Relaxed structures: NaSbTe2

Films of NaSbTe2 with (11-20) faces were cut to different thicknesses. Each has the bulk's composition, and bare surfaces. Indices refer to the conventional cell of the ordered crystal (P3m1). The in-plane lattice was held at the bulk's, and all atoms relaxed.

The (11-20) surface of NaSbTe2 (P3m1), 7.8 Å film, relaxed in PBEsol (doubtful: the cells may differ in a second way, such as a distortion that only some of them made, so their differences needn't come from the stated change):
12
Lattice="6.5172 0 0 0 9.0079 0 0 0 18.2007" pbc="T T F"
Te 3.878 1.685 6.195
Sb 0.043 1.413 6.569
Na 3.703 7.709 6.719
Te 0.487 7.628 6.753
Te 0.694 2.531 9.1
Na 3.902 2.733 9.1
Te 3.786 5.82 9.1
Sb 0.029 6.093 9.1
Te 0.487 7.628 11.447
Na 3.703 7.709 11.482
Sb 0.043 1.413 11.632
Te 3.878 1.685 12.006

The (11-20) surface of NaSbTe2 (P3m1), 10.4 Å film, relaxed in PBEsol (doubtful: the cells may differ in a second way, such as a distortion that only some of them made, so their differences needn't come from the stated change):
16
Lattice="6.5172 0 0 0 9.0079 0 0 0 20.8011" pbc="T T F"
Te 3.898 1.864 6.341
Na 3.785 7.868 6.716
Sb 0.038 1.62 6.828
Te 0.561 7.862 6.891
Te 3.745 5.686 8.838
Sb 6.496 5.81 8.878
Na 3.804 2.655 9.294
Te 0.614 2.666 9.472
Te 0.614 7.17 11.329
Na 3.804 7.159 11.507
Sb 6.496 1.306 11.923
Te 3.745 1.182 11.963
Te 0.561 3.358 13.911
Sb 0.038 6.124 13.973
Na 3.785 3.364 14.085
Te 3.898 6.368 14.46

The (11-20) surface of NaSbTe2 (P3m1), 13.0 Å film, relaxed in PBEsol (doubtful: the cells may differ in a second way, such as a distortion that only some of them made, so their differences needn't come from the stated change):
20
Lattice="6.5172 0 0 0 9.0079 0 0 0 23.4015" pbc="T T F"
Te 3.916 1.615 6.024
Sb 0.064 1.404 6.533
Na 3.828 7.702 6.84
Te 0.605 7.662 7.037
Na 3.786 2.786 8.84
Te 0.575 2.758 8.982
Te 3.775 5.832 9.247
Sb 6.516 5.989 9.296
Sb 6.482 1.599 11.701
Te 3.737 1.661 11.701
Na 3.731 7.635 11.701
Te 0.529 7.687 11.701
Sb 6.516 5.989 14.106
Te 3.775 5.832 14.154
Te 0.575 2.758 14.42
Na 3.786 2.786 14.561
Te 0.605 7.662 16.364
Na 3.828 7.702 16.561
Sb 0.064 1.404 16.868
Te 3.916 1.615 17.377

The (11-20) surface of NaSbTe2 (P3m1), 15.6 Å film, relaxed in PBEsol (doubtful: the cells may differ in a second way, such as a distortion that only some of them made, so their differences needn't come from the stated change):
24
Lattice="6.5172 0 0 0 9.0079 0 0 0 26.0018" pbc="T T F"
Te 3.893 1.629 5.942
Sb 0.047 1.355 6.393
Te 0.489 7.579 6.702
Na 3.698 7.711 6.709
Na 3.863 2.826 8.764
Te 0.646 2.572 8.895
Te 3.785 5.877 9.127
Sb 0.019 6.109 9.09
Te 0.574 7.708 11.4
Sb 0.02 1.507 11.475
Te 3.795 1.618 11.594
Na 3.805 7.558 11.698
Na 3.805 3.054 14.304
Te 3.795 6.121 14.408
Sb 0.02 6.011 14.527
Te 0.574 3.204 14.602
Te 3.785 1.373 16.875
Sb 0.019 1.605 16.912
Te 0.646 7.076 17.107
Na 3.863 7.33 17.238
Te 0.489 3.075 19.3
Na 3.698 3.207 19.293
Sb 0.047 5.859 19.608
Te 3.893 6.133 20.06
